Relaxed structures: HfZrO4

Shear strain was applied to HfZrO4 between [001] and [010]. The strain is the decrease of the right angle between them, in hundredths of a radian. Indices refer to the conventional cell of the ordered crystal (P21/m). On the tetragonal axes of the simpler crystal in which Zr and Hf aren't told apart, [001] is of the type <101> and [010] is of the type <100>. Only the atoms relaxed in the strained cells.

HfZrO4 (P21/m), +1.12% shear strain between [001] and [010], relaxed in PBE (VASP):
{"group": "P-1", "cell": {"a": 3.607, "b": 6.37, "c": 6.373, "alpha": 68.89, "beta": 89.36, "gamma": 89.77}, "sites": [["Hf", "2i", 0.2542, 0.7506, 0.5009], ["O", "2i", 0.2494, 0.1513, 0.4065], ["O", "2i", 0.2499, 0.6545, 0.8993], ["O", "2i", 0.2505, 0.9016, 0.1547], ["O", "2i", 0.2511, 0.4042, 0.6513], ["Zr", "2i", 0.2534, 0.2498, 0.999]]}

HfZrO4 (P21/m), +2.25% shear strain between [001] and [010], relaxed in PBE (VASP):
{"group": "P-1", "cell": {"a": 3.608, "b": 6.37, "c": 6.374, "alpha": 68.89, "beta": 88.71, "gamma": 89.54}, "sites": [["Hf", "2i", 0.2584, 0.7506, 0.5011], ["O", "2i", 0.2488, 0.1514, 0.4065], ["O", "2i", 0.2498, 0.6545, 0.8993], ["O", "2i", 0.251, 0.9016, 0.1549], ["O", "2i", 0.2522, 0.4043, 0.6515], ["Zr", "2i", 0.2568, 0.2497, 0.9992]]}

HfZrO4 (P21/m), +3.38% shear strain between [001] and [010], relaxed in PBE (VASP):
{"group": "P-1", "cell": {"a": 3.608, "b": 6.37, "c": 6.374, "alpha": 68.88, "beta": 88.06, "gamma": 89.3}, "sites": [["Hf", "2i", 0.2626, 0.7504, 0.5014], ["O", "2i", 0.2482, 0.1515, 0.4065], ["O", "2i", 0.2496, 0.6546, 0.8993], ["O", "2i", 0.2516, 0.9017, 0.1553], ["O", "2i", 0.2533, 0.4043, 0.652], ["Zr", "2i", 0.2603, 0.2496, 0.9996]]}
